Relaxed structures: InGaAlP3

Films of InGaAlP3 with (010) faces were cut to different thicknesses. Each has the bulk's composition, and bare surfaces. Indices refer to the conventional cell of the ordered crystal (Imm2). On the tetragonal axes of the simpler crystal in which Al and Ga aren't told apart, (010) is of the type {100}. The in-plane lattice was held at the bulk's, and all atoms relaxed.

The (010) surface of InGaAlP3 (Imm2), 4.0 Å film, relaxed in PBE (VASP):
12
Lattice="3.9899 0 0 0 16.9995 0 0 0 14.9981" pbc="T T F"
P 0 15.782 5.847
P 0 9.37 6.25
In 1.995 14.533 6.69
P 0 3.941 6.952
Al 1.995 8.688 7.322
Ga 0 11.433 7.272
Al 0 0.189 7.676
Ga 1.995 2.933 7.726
P 1.995 12.441 8.046
In 0 6.033 8.308
P 1.995 0.87 8.748
P 1.995 7.283 9.151
